Relaxed structures: RhPd3

The crystal structure of RhPd3 was changed from Pmmn to Pmmm or C2/m. The composition was held, and the atoms and the lattice relaxed within each structure's symmetry.

RhPd3 (Pmmn), spin-polarized, relaxed in PBEsol (our DFT code):
{"group": "Pmmn", "origin": 2, "cell": {"a": 4.491, "b": 5.436, "c": 4.725}, "sites": [["Pd", "2a", 0.25, 0.25, 0.1623], ["Pd", "4e", 0.25, 0.5006, 0.6665], ["Rh", "2b", 0.25, 0.75, 0.166]]}

RhPd3 (Pmmm), spin-polarized, relaxed in PBEsol (our DFT code):
{"group": "Pmmm", "cell": {"a": 2.729, "b": 3.833, "c": 5.465}, "sites": [["Pd", "1a", 0, 0, 0], ["Pd", "2t", 0.5, 0.5, 0.2546], ["Rh", "1c", 0, 0, 0.5]]}

RhPd3 (Pmmm), spin-polarized, relaxed in r2SCAN (VASP) (doubtful):
{"group": "Pmmm", "cell": {"a": 2.741, "b": 3.93, "c": 5.508}, "sites": [["Pd", "1a", 0, 0, 0], ["Pd", "2t", 0.5, 0.5, 0.2542], ["Rh", "1c", 0, 0, 0.5]]}

RhPd3 (C2/m), relaxed in PBEsol (our DFT code):
{"group": "C2/m", "cell": {"a": 8.997, "b": 2.732, "c": 4.723, "beta": 100.22}, "sites": [["Pd", "2a", 0, 0, 0], ["Pd", "4i", 0.2475, 0, 0.7464], ["Rh", "2d", 0, 0.5, 0.5]]}

RhPd3 (C2/m), relaxed in r2SCAN (VASP):
{"group": "C2/m", "cell": {"a": 9.079, "b": 2.757, "c": 4.764, "beta": 100.38}, "sites": [["Pd", "2a", 0, 0, 0], ["Pd", "4i", 0.247, 0, 0.7461], ["Rh", "2d", 0, 0.5, 0.5]]}
